DyAl2InN4 (I-4m2)

DyAl2InN4 was built from YSc2InN4 (I-4m2; itself made from YSc3N4 by substitution) by replacing Sc by Al, then replacing Y by Dy.

We optimised the atoms and lattice with plane-wave PBEsol in VASP, keeping the symmetry. For comparison we relaxed it with the machine-learned potential MACE-MPA-0.

Computing times, on virtual CPUs of a shared server
Method | k-points | One run
PBEsol (VASP) | 11×11×11 | 11 min on 16 CPUs
MACE-MPA-0 | n/a | under 1 s on 1 CPU
One run is the wall time to compute the 8-atom cell from scratch, at fixed geometry with those k-points, plus any analysis of its bands, orbitals and charges, which differs between methods.

A machine-learned potential finds that this structure, once disturbed, distorts and gains at least 229 meV per atom. The density of states is a broadened average over interpolated bands, and can be 20% or more from the value at the Fermi level itself. PBEsol: The 4f electrons are frozen in the core as in Lu3+, so there are no 4f levels or moments; without U the 4f levels lie too near the Fermi level. The spins were started parallel, and another order may lie lower.

Property | Method and value
Formation energy (eV/atom) | PBEsol gives −0.883, MACE-MPA-0 gives −0.811
Spin moment per atom (μB) | PBEsol gives 0.63
Volume per atom (Å³) | PBEsol gives 11.10, MACE-MPA-0 gives 11.47
Density of states at E_F (states/eV per atom) | PBEsol gives 0.75

It has no band gap in PBEsol, and the states at the Fermi level are mainly Dy f.

At 0 K, MACE-MPA-0 finds it unstable, with imaginary vibration at the zone centre (down to 321i cm⁻¹).

The crystal is tetragonal (I-4m2). Its primitive cell in fractional coordinates:
a, b, c = 5.369, 5.369, 5.369 Å; α, β, γ = 129.92°, 129.92°, 73.54°
N 0.0225 0.5225 0.5
N 0.2737 0.2737 0
N 0.4775 0.9775 0.5
N 0.7263 0.7263 0
Al 0.25 0.75 0.5
Al 0.5 0.5 0
Dy 0 0 0
In 0.75 0.25 0.5